Relaxed structures from a DFT study of P on Sb's site in AlSb (F-43m)

They can include metastable forms and reference structures, such as a clean host or a free molecule. Learned potentials proposed many of the starting structures, and made any amorphous part.

A periodic cell (Al27PSb26), relaxed in r2SCAN+rVV10:
54
Lattice="9.2372 0 -9.2372 0 9.2372 -9.2372 9.2372 9.2372 0" pbc="T T T"
Al 9.362 9.357 -18.352
Al 12.197 12.195 -18.358
P 10.778 10.781 -16.937
Sb 13.826 13.826 -16.95
Sb 16.97 16.972 -16.938
Al 12.195 9.356 -15.519
Al 9.355 12.195 -15.517
Al 9.236 6.163 -15.392
Al 6.164 9.238 -15.392
Al 15.388 12.32 -15.394
Al 12.32 15.385 -15.394
Sb 10.782 7.733 -13.889
Sb 7.73 10.788 -13.889
Sb 13.824 10.769 -13.889
Sb 10.764 13.827 -13.888
Sb 16.935 13.857 -13.856
Sb 13.856 16.937 -13.858
Al 9.237 3.084 -12.309
Al 6.16 6.159 -12.318
Al 12.318 6.164 -12.316
Al 3.084 9.236 -12.311
Al 9.236 9.238 -12.322
Al 6.16 12.317 -12.315
Al 12.32 12.321 -12.325
Sb 7.699 7.7 -10.778
Sb 13.856 7.706 -10.773
Sb 10.78 10.781 -10.783
Sb 7.702 13.858 -10.774
Sb 13.858 13.858 -10.778
Sb 10.789 4.592 -10.748
Sb 4.588 10.787 -10.745
Sb 16.969 10.771 -10.744
Sb 10.774 16.97 -10.744
Al 6.167 3.084 -9.24
Al 3.084 6.162 -9.241
Al 9.238 6.153 -9.24
Al 15.398 6.162 -9.236
Al 6.155 9.238 -9.241
Al 12.314 9.244 -9.232
Al 9.243 12.313 -9.234
Sb 7.73 4.592 -7.688
Sb 4.587 7.734 -7.696
Sb 10.78 7.695 -7.697
Sb 7.695 10.781 -7.697
Sb 13.862 10.783 -7.698
Sb 10.778 13.864 -7.698
Al 6.161 6.164 -6.16
Al 9.244 9.242 -6.163
Al 12.315 12.316 -6.16
Sb 4.62 4.622 -4.62
Sb 7.703 7.706 -4.621
Sb 10.777 10.781 -4.613
Al 9.24 6.162 -3.079
Al 6.16 9.241 -3.079

A periodic cell (Al27PSb26, charge -2), relaxed in r2SCAN+rVV10:
54
Lattice="9.2372 0 -9.2372 0 9.2372 -9.2372 9.2372 9.2372 0" pbc="T T T"
Al 15.403 15.401 -18.456
Al 12.201 12.139 -18.356
Al 9.396 9.355 -18.318
Sb 13.82 13.831 -16.962
P 10.787 10.807 -16.925
Sb 16.979 16.991 -16.924
Al 12.182 9.351 -15.528
Al 9.366 12.138 -15.501
Al 9.243 6.163 -15.385
Al 6.176 9.234 -15.365
Al 15.387 12.323 -15.398
Al 12.322 15.374 -15.392
Sb 10.781 7.752 -13.883
Sb 7.724 10.82 -13.868
Sb 13.824 10.774 -13.891
Sb 10.755 13.836 -13.889
Sb 13.858 16.939 -13.854
Sb 16.941 13.86 -13.849
Al 9.257 3.092 -12.29
Al 12.321 6.171 -12.305
Al 3.108 9.235 -12.297
Al 9.222 9.234 -12.321
Al 15.411 9.254 -12.303
Al 6.166 12.297 -12.309
Al 12.316 12.323 -12.327
Al 9.257 15.402 -12.308
Al 15.398 15.386 -12.315
Sb 7.701 7.697 -10.773
Sb 13.864 7.724 -10.762
Sb 10.775 10.792 -10.784
Sb 7.699 13.881 -10.775
Sb 13.864 13.86 -10.77
Sb 10.817 4.605 -10.728
Sb 4.609 10.82 -10.75
Sb 16.992 10.782 -10.718
Sb 10.787 16.992 -10.732
Al 6.156 9.234 -9.255
Al 6.184 3.091 -9.216
Al 9.243 6.142 -9.23
Al 3.089 6.163 -9.233
Al 12.316 9.255 -9.223
Al 9.24 12.322 -9.237
Sb 7.75 4.598 -7.654
Sb 10.784 7.706 -7.691
Sb 4.595 7.752 -7.695
Sb 7.694 10.79 -7.699
Sb 13.874 10.793 -7.68
Sb 10.782 13.876 -7.693
Al 6.172 6.17 -6.154
Al 9.256 9.255 -6.156
Al 3.089 3.09 -6.147
Sb 4.633 4.644 -4.606
Sb 7.715 7.724 -4.611
Sb 10.795 10.796 -4.598

A periodic cell (Al27PSb26, charge -2, net moment 2 μB), relaxed in r2SCAN+rVV10:
54
Lattice="9.2372 0 -9.2372 0 9.2372 -9.2372 9.2372 9.2372 0" pbc="T T T"
Al 15.397 15.401 -18.466
Al 9.379 9.349 -18.332
Al 12.202 12.138 -18.338
Sb 13.818 13.826 -16.967
P 10.779 10.778 -16.934
Sb 16.966 16.979 -16.935
Al 12.179 9.339 -15.559
Al 9.344 12.141 -15.552
Al 9.239 6.172 -15.385
Al 6.176 9.243 -15.377
Al 15.375 12.319 -15.4
Al 12.314 15.371 -15.394
Sb 10.781 7.755 -13.882
Sb 7.732 10.819 -13.881
Sb 13.808 10.76 -13.901
Sb 10.738 13.813 -13.909
Sb 16.938 13.849 -13.854
Sb 13.856 16.933 -13.86
Al 9.254 3.087 -12.293
Al 12.306 6.166 -12.311
Al 3.098 9.238 -12.305
Al 9.221 9.244 -12.323
Al 15.395 9.249 -12.322
Al 6.155 12.298 -12.317
Al 12.307 12.326 -12.341
Al 9.25 15.396 -12.325
Al 15.395 15.386 -12.318
Sb 7.7 7.691 -10.775
Sb 13.858 7.714 -10.775
Sb 10.773 10.791 -10.782
Sb 7.692 13.873 -10.785
Sb 13.858 13.851 -10.779
Sb 10.814 4.58 -10.722
Sb 4.592 10.807 -10.745
Sb 16.981 10.764 -10.736
Sb 10.776 16.982 -10.748
Al 6.147 9.233 -9.25
Al 6.183 3.09 -9.234
Al 9.242 6.136 -9.234
Al 3.087 6.17 -9.248
Al 12.316 9.253 -9.231
Al 9.236 12.329 -9.24
Sb 7.74 4.592 -7.663
Sb 4.595 7.736 -7.693
Sb 10.78 7.699 -7.695
Sb 7.69 10.783 -7.7
Sb 13.872 10.792 -7.691
Sb 10.777 13.88 -7.699
Al 3.084 3.094 -6.155
Al 6.154 6.159 -6.178
Al 9.246 9.245 -6.157
Sb 4.625 4.64 -4.61
Sb 7.696 7.704 -4.622
Sb 10.786 10.788 -4.61

A periodic cell (Al27PSb26, charge -1, net moment 1 μB), relaxed in r2SCAN+rVV10:
54
Lattice="9.2372 0 -9.2372 0 9.2372 -9.2372 9.2372 9.2372 0" pbc="T T T"
Al 15.397 15.394 -18.469
Al 12.197 12.155 -18.362
Al 9.373 9.355 -18.34
Sb 13.817 13.825 -16.961
P 10.778 10.791 -16.936
Sb 16.97 16.978 -16.938
Al 12.183 9.355 -15.531
Al 9.354 12.155 -15.514
Al 9.236 6.162 -15.394
Al 6.172 9.234 -15.38
Al 15.383 12.321 -15.401
Al 12.32 15.377 -15.394
Sb 10.781 7.74 -13.891
Sb 7.726 10.808 -13.883
Sb 13.82 10.77 -13.893
Sb 10.754 13.828 -13.896
Sb 16.934 13.858 -13.857
Sb 13.855 16.938 -13.859
Al 9.242 3.087 -12.304
Al 12.314 6.161 -12.316
Al 3.096 9.234 -12.303
Al 9.226 9.237 -12.33
Al 15.398 9.243 -12.315
Al 6.16 12.291 -12.316
Al 12.313 12.322 -12.331
Al 9.245 15.395 -12.317
Al 15.396 15.394 -12.319
Sb 7.699 7.701 -10.778
Sb 13.856 7.71 -10.772
Sb 10.776 10.783 -10.786
Sb 7.694 13.864 -10.783
Sb 13.857 13.858 -10.779
Sb 10.799 4.595 -10.739
Sb 4.594 10.807 -10.749
Sb 16.973 10.774 -10.739
Sb 10.775 16.979 -10.743
Al 6.149 9.236 -9.252
Al 6.171 3.086 -9.233
Al 9.236 6.147 -9.239
Al 3.083 6.162 -9.241
Al 12.314 9.246 -9.231
Al 9.237 12.317 -9.241
Sb 7.738 4.591 -7.677
Sb 4.587 7.74 -7.697
Sb 10.78 7.699 -7.697
Sb 7.691 10.784 -7.701
Sb 13.867 10.784 -7.692
Sb 10.779 13.865 -7.699
Al 3.084 3.082 -6.154
Al 6.163 6.161 -6.163
Al 9.246 9.246 -6.162
Sb 4.627 4.629 -4.614
Sb 7.704 7.71 -4.62
Sb 10.784 10.784 -4.608

A periodic cell (Al64PSb63), relaxed in r2SCAN+rVV10:
128
Lattice="-12.3163 0 12.3163 0 12.3163 12.3163 -12.3163 12.3163 0" pbc="T T T"
Al -6.158 6.153 0.005
Al -6.155 3.078 3.081
Al -9.241 6.161 3.079
Al -12.319 9.244 3.083
Al -15.388 12.312 3.085
Sb -4.614 4.621 4.617
Sb -7.701 7.704 4.615
Sb -10.77 10.82 4.575
Sb -13.817 13.863 4.58
Al -3.062 3.079 6.14
Al -9.24 9.26 6.138
Al -9.236 3.079 6.163
Al -12.313 6.154 6.159
Al -6.156 6.166 6.16
Al -18.474 12.314 6.162
Al -12.322 12.311 6.15
Sb -7.698 4.622 7.703
Sb -10.772 7.699 7.694
Sb -4.618 7.711 7.698
Sb -13.859 10.769 7.694
Sb -7.703 10.784 7.694
Sb -16.935 13.859 7.697
Sb -10.782 13.855 7.688
Sb -13.855 16.937 7.692
Al -12.315 3.079 9.249
Al -3.081 6.165 9.236
Al -12.318 9.231 9.235
Al -6.16 9.245 9.24
Al -21.548 12.311 9.246
Al -15.398 12.313 9.233
Al -9.245 12.319 9.236
Al -12.318 15.394 9.233
Al -6.16 15.388 9.238
Al -9.243 18.47 9.236
Al -6.176 3.079 9.254
Al -9.241 6.143 9.255
Sb -10.767 4.578 10.818
Sb -13.856 7.687 10.776
Sb -7.702 7.695 10.779
Sb -16.937 10.769 10.773
Sb -10.779 10.771 10.774
Sb -4.614 10.785 10.783
Sb -20.052 13.863 10.816
Sb -13.86 13.854 10.772
Sb -7.702 13.851 10.78
Sb -16.94 16.937 10.778
Sb -10.782 16.933 10.778
Sb -13.853 20.021 10.781
Al -15.384 3.079 12.318
Al -12.318 6.146 12.314
Al -6.177 6.142 12.319
Al -21.55 9.244 12.314
Al -15.396 9.231 12.315
Al -9.241 9.234 12.319
Al -3.058 9.261 12.32
Al -18.482 12.31 12.31
Al -12.319 12.313 12.313
Al -6.156 12.321 12.323
Al -15.399 15.393 12.315
Al -9.24 15.394 12.318
Al -12.315 18.479 12.32
Al -24.502 12.445 12.447
Al -21.68 15.266 12.442
Sb -20.056 16.893 13.845
Sb -16.933 20.015 13.85
Sb -13.814 4.578 13.865
Sb -16.939 7.699 13.86
Sb -10.777 7.685 13.856
Sb -20.058 10.82 13.861
Sb -13.857 10.771 13.854
Sb -7.697 10.773 13.856
Sb -10.777 13.848 13.855
P -23.093 13.86 13.855
Sb -16.945 13.854 13.851
Sb -4.609 13.856 13.861
Sb -13.856 16.932 13.852
Sb -7.7 16.932 13.861
Sb -10.777 20.022 13.857
Sb -13.812 23.137 13.851
Al -21.685 12.445 15.264
Al -24.507 15.266 15.268
Al -15.379 6.142 15.391
Al -12.313 9.234 15.392
Al -18.495 9.26 15.392
Al -15.397 12.319 15.388
Al -9.235 12.314 15.398
Al -18.486 15.394 15.394
Al -12.315 15.392 15.392
Al -21.552 18.462 15.397
Al -15.397 18.47 15.391
Al -18.475 21.548 15.394
Sb -13.855 7.695 16.93
Sb -16.939 10.784 16.929
Sb -10.778 10.773 16.936
Sb -20.059 13.847 16.891
Sb -13.853 13.85 16.931
Sb -7.695 13.856 16.939
Sb -23.104 16.893 16.893
Sb -16.937 16.926 16.93
Sb -10.774 16.93 16.934
Sb -20.015 20.005 16.934
Sb -13.855 20.008 16.933
Sb -16.936 23.089 16.936
Al -12.315 6.143 18.455
Al -15.393 9.245 18.473
Al -18.495 12.32 18.454
Al -12.31 12.32 18.477
Al -21.555 15.395 18.463
Al -15.395 15.388 18.472
Al -18.477 18.464 18.473
Al -21.555 21.548 18.475
Al -15.398 21.544 18.473
Sb -13.85 10.785 20.019
Sb -16.936 13.849 20.013
Sb -10.772 13.856 20.024
Sb -20.019 16.926 20.013
Sb -13.853 16.926 20.015
Sb -23.099 20.014 20.016
Sb -16.936 20.002 20.013
Sb -20.014 23.086 20.017
Al -12.313 9.26 21.575
Al -15.375 12.322 21.574
Al -15.396 18.464 21.554
Al -18.475 21.543 21.553
Sb -13.811 13.848 23.138
Sb -16.935 16.926 23.097
Sb -20.017 20.006 23.095
Sb -23.099 23.136 23.137

A periodic cell (Al27PSb26), relaxed in HSE06:
54
Lattice="9.2372 0 -9.2372 0 9.2372 -9.2372 9.2372 9.2372 0" pbc="T T T"
Al 9.362 9.357 -18.352
Al 12.197 12.195 -18.358
P 10.778 10.781 -16.937
Sb 13.826 13.826 -16.95
Sb 16.97 16.972 -16.938
Al 12.195 9.356 -15.519
Al 9.355 12.195 -15.517
Al 9.236 6.163 -15.392
Al 6.164 9.238 -15.392
Al 15.388 12.32 -15.394
Al 12.32 15.385 -15.394
Sb 10.782 7.733 -13.889
Sb 7.73 10.788 -13.889
Sb 13.824 10.769 -13.889
Sb 10.764 13.827 -13.888
Sb 16.935 13.857 -13.856
Sb 13.856 16.937 -13.858
Al 9.237 3.084 -12.309
Al 6.16 6.159 -12.318
Al 12.318 6.164 -12.316
Al 3.084 9.236 -12.311
Al 9.236 9.238 -12.322
Al 6.16 12.317 -12.315
Al 12.32 12.321 -12.325
Sb 7.699 7.7 -10.778
Sb 13.856 7.706 -10.773
Sb 10.78 10.781 -10.783
Sb 7.702 13.858 -10.774
Sb 13.858 13.858 -10.778
Sb 10.789 4.592 -10.748
Sb 4.588 10.787 -10.745
Sb 16.969 10.771 -10.744
Sb 10.774 16.97 -10.744
Al 6.167 3.084 -9.24
Al 3.084 6.162 -9.241
Al 9.238 6.153 -9.24
Al 15.398 6.162 -9.236
Al 6.155 9.238 -9.241
Al 12.314 9.244 -9.232
Al 9.243 12.313 -9.234
Sb 7.73 4.592 -7.688
Sb 4.587 7.734 -7.696
Sb 10.78 7.695 -7.697
Sb 7.695 10.781 -7.697
Sb 13.862 10.783 -7.698
Sb 10.778 13.864 -7.698
Al 6.161 6.164 -6.16
Al 9.244 9.242 -6.163
Al 12.315 12.316 -6.16
Sb 4.62 4.622 -4.62
Sb 7.703 7.706 -4.621
Sb 10.777 10.781 -4.613
Al 9.24 6.162 -3.079
Al 6.16 9.241 -3.079

A periodic cell (Al27PSb26, charge -1, net moment 1 μB), relaxed in HSE06:
54
Lattice="9.2372 0 -9.2372 0 9.2372 -9.2372 9.2372 9.2372 0" pbc="T T T"
Al 12.201 12.142 -18.365
Al 9.371 9.357 -18.342
Sb 13.814 13.825 -16.964
P 10.779 10.791 -16.935
Sb 16.967 16.978 -16.937
Al 12.187 9.358 -15.528
Al 9.35 12.142 -15.511
Al 9.236 6.167 -15.394
Al 6.178 9.239 -15.374
Al 15.382 12.325 -15.407
Al 12.322 15.378 -15.393
Sb 10.781 7.741 -13.89
Sb 7.723 10.812 -13.88
Sb 13.823 10.775 -13.892
Sb 10.751 13.827 -13.899
Sb 16.935 13.856 -13.857
Sb 13.855 16.94 -13.858
Al 9.247 3.089 -12.302
Al 6.159 6.161 -12.318
Al 12.315 6.16 -12.317
Al 3.101 9.239 -12.297
Al 9.22 9.241 -12.336
Al 15.398 9.245 -12.315
Al 6.159 12.282 -12.317
Al 12.309 12.325 -12.333
Al 9.243 15.394 -12.316
Sb 7.7 7.704 -10.777
Sb 13.856 7.706 -10.773
Sb 4.597 10.813 -10.753
Sb 10.771 10.78 -10.787
Sb 7.689 13.861 -10.788
Sb 13.857 13.856 -10.779
Sb 10.804 4.591 -10.737
Sb 16.972 10.777 -10.74
Sb 10.776 16.977 -10.745
Al 6.143 9.241 -9.258
Al 6.173 3.089 -9.228
Al 9.235 6.144 -9.241
Al 3.083 6.167 -9.24
Al 12.315 9.248 -9.232
Al 9.232 12.322 -9.245
Al 6.161 15.393 -9.234
Sb 7.74 4.59 -7.671
Sb 4.589 7.742 -7.697
Sb 10.778 7.697 -7.698
Sb 7.691 10.78 -7.706
Sb 13.868 10.781 -7.689
Sb 10.779 13.862 -7.698
Al 3.088 3.085 -6.151
Al 6.159 6.159 -6.161
Al 9.245 9.248 -6.16
Sb 4.63 4.626 -4.608
Sb 7.703 7.707 -4.621
Sb 10.787 10.782 -4.607

A periodic cell (Al27PSb26, charge -2), relaxed in HSE06:
54
Lattice="9.2372 0 -9.2372 0 9.2372 -9.2372 9.2372 9.2372 0" pbc="T T T"
Al 15.403 15.401 -18.456
Al 12.201 12.139 -18.356
Al 9.396 9.355 -18.318
Sb 13.82 13.831 -16.962
P 10.787 10.807 -16.925
Sb 16.979 16.991 -16.924
Al 12.182 9.351 -15.528
Al 9.366 12.138 -15.501
Al 9.243 6.163 -15.385
Al 6.176 9.234 -15.365
Al 15.387 12.323 -15.398
Al 12.322 15.374 -15.392
Sb 10.781 7.752 -13.883
Sb 7.724 10.82 -13.868
Sb 13.824 10.774 -13.891
Sb 10.755 13.836 -13.889
Sb 13.858 16.939 -13.854
Sb 16.941 13.86 -13.849
Al 9.257 3.092 -12.29
Al 12.321 6.171 -12.305
Al 3.108 9.235 -12.297
Al 9.222 9.234 -12.321
Al 15.411 9.254 -12.303
Al 6.166 12.297 -12.309
Al 12.316 12.323 -12.327
Al 9.257 15.402 -12.308
Al 15.398 15.386 -12.315
Sb 7.701 7.697 -10.773
Sb 13.864 7.724 -10.762
Sb 10.775 10.792 -10.784
Sb 7.699 13.881 -10.775
Sb 13.864 13.86 -10.77
Sb 10.817 4.605 -10.728
Sb 4.609 10.82 -10.75
Sb 16.992 10.782 -10.718
Sb 10.787 16.992 -10.732
Al 6.156 9.234 -9.255
Al 6.184 3.091 -9.216
Al 9.243 6.142 -9.23
Al 3.089 6.163 -9.233
Al 12.316 9.255 -9.223
Al 9.24 12.322 -9.237
Sb 7.75 4.598 -7.654
Sb 10.784 7.706 -7.691
Sb 4.595 7.752 -7.695
Sb 7.694 10.79 -7.699
Sb 13.874 10.793 -7.68
Sb 10.782 13.876 -7.693
Al 6.172 6.17 -6.154
Al 9.256 9.255 -6.156
Al 3.089 3.09 -6.147
Sb 4.633 4.644 -4.606
Sb 7.715 7.724 -4.611
Sb 10.795 10.796 -4.598

A periodic cell (Al27PSb26), relaxed in DD-RSH-CAM:
54
Lattice="9.2372 0 -9.2372 0 9.2372 -9.2372 9.2372 9.2372 0" pbc="T T T"
Al 9.362 9.357 -18.352
Al 12.197 12.195 -18.358
P 10.778 10.781 -16.937
Sb 13.826 13.826 -16.95
Sb 16.97 16.972 -16.938
Al 12.195 9.356 -15.519
Al 9.355 12.195 -15.517
Al 9.236 6.163 -15.392
Al 6.164 9.238 -15.392
Al 15.388 12.32 -15.394
Al 12.32 15.385 -15.394
Sb 10.782 7.733 -13.889
Sb 7.73 10.788 -13.889
Sb 13.824 10.769 -13.889
Sb 10.764 13.827 -13.888
Sb 16.935 13.857 -13.856
Sb 13.856 16.937 -13.858
Al 9.237 3.084 -12.309
Al 6.16 6.159 -12.318
Al 12.318 6.164 -12.316
Al 3.084 9.236 -12.311
Al 9.236 9.238 -12.322
Al 6.16 12.317 -12.315
Al 12.32 12.321 -12.325
Sb 7.699 7.7 -10.778
Sb 13.856 7.706 -10.773
Sb 10.78 10.781 -10.783
Sb 7.702 13.858 -10.774
Sb 13.858 13.858 -10.778
Sb 10.789 4.592 -10.748
Sb 4.588 10.787 -10.745
Sb 16.969 10.771 -10.744
Sb 10.774 16.97 -10.744
Al 6.167 3.084 -9.24
Al 3.084 6.162 -9.241
Al 9.238 6.153 -9.24
Al 15.398 6.162 -9.236
Al 6.155 9.238 -9.241
Al 12.314 9.244 -9.232
Al 9.243 12.313 -9.234
Sb 7.73 4.592 -7.688
Sb 4.587 7.734 -7.696
Sb 10.78 7.695 -7.697
Sb 7.695 10.781 -7.697
Sb 13.862 10.783 -7.698
Sb 10.778 13.864 -7.698
Al 6.161 6.164 -6.16
Al 9.244 9.242 -6.163
Al 12.315 12.316 -6.16
Sb 4.62 4.622 -4.62
Sb 7.703 7.706 -4.621
Sb 10.777 10.781 -4.613
Al 9.24 6.162 -3.079
Al 6.16 9.241 -3.079

A periodic cell (Al27PSb26, charge -1, net moment 1 μB), relaxed in DD-RSH-CAM:
54
Lattice="9.2372 0 -9.2372 0 9.2372 -9.2372 9.2372 9.2372 0" pbc="T T T"
Al 15.397 15.394 -18.469
Al 12.197 12.155 -18.362
Al 9.373 9.355 -18.34
Sb 13.817 13.825 -16.961
P 10.778 10.791 -16.936
Sb 16.97 16.978 -16.938
Al 12.183 9.355 -15.531
Al 9.354 12.155 -15.514
Al 9.236 6.162 -15.394
Al 6.172 9.234 -15.38
Al 15.383 12.321 -15.401
Al 12.32 15.377 -15.394
Sb 10.781 7.74 -13.891
Sb 7.726 10.808 -13.883
Sb 13.82 10.77 -13.893
Sb 10.754 13.828 -13.896
Sb 16.934 13.858 -13.857
Sb 13.855 16.938 -13.859
Al 9.242 3.087 -12.304
Al 12.314 6.161 -12.316
Al 3.096 9.234 -12.303
Al 9.226 9.237 -12.33
Al 15.398 9.243 -12.315
Al 6.16 12.291 -12.316
Al 12.313 12.322 -12.331
Al 9.245 15.395 -12.317
Al 15.396 15.394 -12.319
Sb 7.699 7.701 -10.778
Sb 13.856 7.71 -10.772
Sb 10.776 10.783 -10.786
Sb 7.694 13.864 -10.783
Sb 13.857 13.858 -10.779
Sb 10.799 4.595 -10.739
Sb 4.594 10.807 -10.749
Sb 16.973 10.774 -10.739
Sb 10.775 16.979 -10.743
Al 6.149 9.236 -9.252
Al 6.171 3.086 -9.233
Al 9.236 6.147 -9.239
Al 3.083 6.162 -9.241
Al 12.314 9.246 -9.231
Al 9.237 12.317 -9.241
Sb 7.738 4.591 -7.677
Sb 4.587 7.74 -7.697
Sb 10.78 7.699 -7.697
Sb 7.691 10.784 -7.701
Sb 13.867 10.784 -7.692
Sb 10.779 13.865 -7.699
Al 3.084 3.082 -6.154
Al 6.163 6.161 -6.163
Al 9.246 9.246 -6.162
Sb 4.627 4.629 -4.614
Sb 7.704 7.71 -4.62
Sb 10.784 10.784 -4.608

A periodic cell (Al27PSb26, charge -2), relaxed in DD-RSH-CAM:
54
Lattice="9.2372 0 -9.2372 0 9.2372 -9.2372 9.2372 9.2372 0" pbc="T T T"
Al 15.403 15.401 -18.456
Al 12.201 12.139 -18.356
Al 9.396 9.355 -18.318
Sb 13.82 13.831 -16.962
P 10.787 10.807 -16.925
Sb 16.979 16.991 -16.924
Al 12.182 9.351 -15.528
Al 9.366 12.138 -15.501
Al 9.243 6.163 -15.385
Al 6.176 9.234 -15.365
Al 15.387 12.323 -15.398
Al 12.322 15.374 -15.392
Sb 10.781 7.752 -13.883
Sb 7.724 10.82 -13.868
Sb 13.824 10.774 -13.891
Sb 10.755 13.836 -13.889
Sb 13.858 16.939 -13.854
Sb 16.941 13.86 -13.849
Al 9.257 3.092 -12.29
Al 12.321 6.171 -12.305
Al 3.108 9.235 -12.297
Al 9.222 9.234 -12.321
Al 15.411 9.254 -12.303
Al 6.166 12.297 -12.309
Al 12.316 12.323 -12.327
Al 9.257 15.402 -12.308
Al 15.398 15.386 -12.315
Sb 7.701 7.697 -10.773
Sb 13.864 7.724 -10.762
Sb 10.775 10.792 -10.784
Sb 7.699 13.881 -10.775
Sb 13.864 13.86 -10.77
Sb 10.817 4.605 -10.728
Sb 4.609 10.82 -10.75
Sb 16.992 10.782 -10.718
Sb 10.787 16.992 -10.732
Al 6.156 9.234 -9.255
Al 6.184 3.091 -9.216
Al 9.243 6.142 -9.23
Al 3.089 6.163 -9.233
Al 12.316 9.255 -9.223
Al 9.24 12.322 -9.237
Sb 7.75 4.598 -7.654
Sb 10.784 7.706 -7.691
Sb 4.595 7.752 -7.695
Sb 7.694 10.79 -7.699
Sb 13.874 10.793 -7.68
Sb 10.782 13.876 -7.693
Al 6.172 6.17 -6.154
Al 9.256 9.255 -6.156
Al 3.089 3.09 -6.147
Sb 4.633 4.644 -4.606
Sb 7.715 7.724 -4.611
Sb 10.795 10.796 -4.598
